Relaxed structures: Li4Mg3Cd

One point defect at a time was put into Li4Mg3Cd: Li vacancy (next to 1 Cd, 6 Li and 7 Mg); Mg vacancy (8-fold site). The perfect cell has 32 atoms. Its lattice was held, and the atoms relaxed.

A neutral Li vacancy (next to 1 Cd, 6 Li and 7 Mg) in Li4Mg3Cd (R-3m), 32-atom cell, relaxed in LDA (VASP):
{"group": "R3m", "cell": {"a": 9.317, "c": 22.892}, "sites": [["Cd", "3a", 0, 0, 0.4999], ["Cd", "9b", 0.0009, 0.5004, 0.5001], ["Li", "3a", 0, 0, 0.1266], ["Li", "3a", 0, 0, 0.6236], ["Li", "3a", 0, 0, 0.873], ["Li", "9b", 0.0025, 0.5012, 0.8717], ["Li", "9b", 0.0068, 0.5034, 0.6201], ["Li", "9b", 0.168, 0.3361, 0.712], ["Li", "9b", 0.1709, 0.3418, 0.4628], ["Mg", "3a", 0, 0, 0.2511], ["Mg", "3a", 0, 0, 0.7507], ["Mg", "3a", 0, 0, 0.9996], ["Mg", "9b", 0.0035, 0.5017, 0.2492], ["Mg", "9b", 0.0081, 0.504, 0.0005], ["Mg", "9b", 0.1786, 0.3572, 0.0829]]}

A neutral Mg vacancy (8-fold site) in Li4Mg3Cd (R-3m), 32-atom cell, relaxed in LDA (VASP):
{"group": "R-3m", "cell": {"a": 9.317, "c": 22.892}, "sites": [["Cd", "3b", 0, 0, 0.5], ["Cd", "9d", 0, 0.5, 0.5], ["Li", "6c", 0, 0, 0.1228], ["Li", "6c", 0, 0, 0.3753], ["Li", "18h", 0.0067, 0.5034, 0.8736], ["Li", "18h", 0.0192, 0.5096, 0.6246], ["Mg", "6c", 0, 0, 0.2487], ["Mg", "9e", 0, 0.5, 0], ["Mg", "18h", 0.0171, 0.5085, 0.2441]]}
